Monoclinic HfNb2NiSi4 from first principles

This crystal was derived from HfTi2NiSi4 (Pm; itself made from TiSi by substitution) by replacing Ti by Nb.

Structure relaxed by r2SCAN in the program VASP. Relaxed separately: PBEsol (VASP) and the machine-learned potential MACE-MPA-0.

Computing times, on virtual CPUs of a shared Intel Xeon server
Method | k-points | One run
r2SCAN (VASP) | 7×9×6 | not given
r2SCAN (GPAW) | 7×9×6 | 5.1 min on 8 CPUs
PBEsol (VASP) | 7×9×6 | not given
LAK (VASP) | 7×9×6 | not given
MACE-MPA-0 | n/a | under 1 s on 1 CPU
One run is the wall time to compute the 8-atom cell from scratch, at fixed geometry with those k-points, plus any analysis of its bands, orbitals and charges, which differs between methods.

The properties listed below are for a state with no moment on Ni. The density of states is a broadened average over interpolated bands, and can be 20% or more from the value at the Fermi level itself.

The crystal is monoclinic (Pm). Its primitive cell in fractional coordinates:
a, b, c = 5.006, 3.706, 6.594 Å; α, β, γ = 90°, 80.01°, 90°
Si 0.9161 0.5 0.5295
Si 0.2107 0 0.4478
Si 0.2897 0 0.018
Si 0.5856 0.5 0.0737
Nb 0.7187 0 0.323
Nb 0.8497 0 0.822
Ni 0.0427 0.5 0.0832
Hf 0.3868 0.5 0.7028

At 0 K, MACE-MPA-0 finds no imaginary vibration in a supercell of 64 atoms.

Property | Method and value
Formation energy (eV/atom) | r2SCAN gives −0.504, PBEsol gives −0.570, MACE-MPA-0 gives −0.529
Volume per atom (Å³) | r2SCAN gives 15.06, PBEsol gives 14.82, MACE-MPA-0 gives 14.98
Bulk modulus (GPa) | MACE-MPA-0 gives 184
Density of states at E_F (states/eV per atom) | r2SCAN gives 0.34, PBEsol gives 0.39

It has no band gap in r2SCAN, and the states at the Fermi level are mainly Nb d and Ni d.